Relaxed structures: Hf3ZrSe4Te4

In a sheet of Hf3ZrSe4Te4, every Zr atom was replaced by Ti or Sn. Each began in the structure of Hf3ZrSe4Te4, and the atoms and the in-plane lattice relaxed within its symmetry.

A sheet of Hf3TiSe4Te4, relaxed in PBE (GPAW):
12
Lattice="7.637 0 0 -3.8185 6.6138 0 0 0 16.3289" pbc="T T F"
Te 0 0.039 6.506
Te 3.819 0 6.477
Te -1.875 3.287 6.506
Te 1.875 3.287 6.506
Ti 0 2.205 8.309
Hf 3.819 2.2 8.374
Hf -1.905 5.514 8.374
Hf 1.905 5.514 8.374
Se 1.85 1.136 9.805
Se 5.787 1.136 9.805
Se 0 4.341 9.805
Se 3.818 4.409 9.871

A sheet of Hf3SnSe4Te4, relaxed in PBE (GPAW):
12
Lattice="7.8709 0 0 -3.9354 6.8164 0 0 0 16.3544" pbc="T T F"
Te 2.16 3.519 6.5
Te 5.711 3.519 6.5
Te 3.935 6.594 6.5
Te 3.935 0 6.587
Sn 0 2.272 7.997
Hf 3.935 2.239 8.486
Hf -1.939 5.697 8.486
Hf 1.939 5.697 8.486
Se 1.935 1.155 9.811
Se 5.936 1.155 9.811
Se 0 4.506 9.811
Se 3.935 4.544 9.896

A sheet of Hf3TiSe4Te4, held on the lattice of Hf3ZrSe4Te4, relaxed in PBE (GPAW):
12
Lattice="7.728 0 0 -3.864 6.6926 0 0 0 16.3715" pbc="T T F"
Te 0 0.041 6.548
Te 3.864 0 6.518
Te -1.897 3.326 6.548
Te 1.897 3.326 6.548
Ti 0 2.231 8.335
Hf 3.864 2.225 8.396
Hf -1.927 5.58 8.396
Hf 1.927 5.58 8.396
Se 1.875 1.148 9.806
Se 5.853 1.148 9.806
Se 0 4.396 9.806
Se 3.864 4.462 9.87
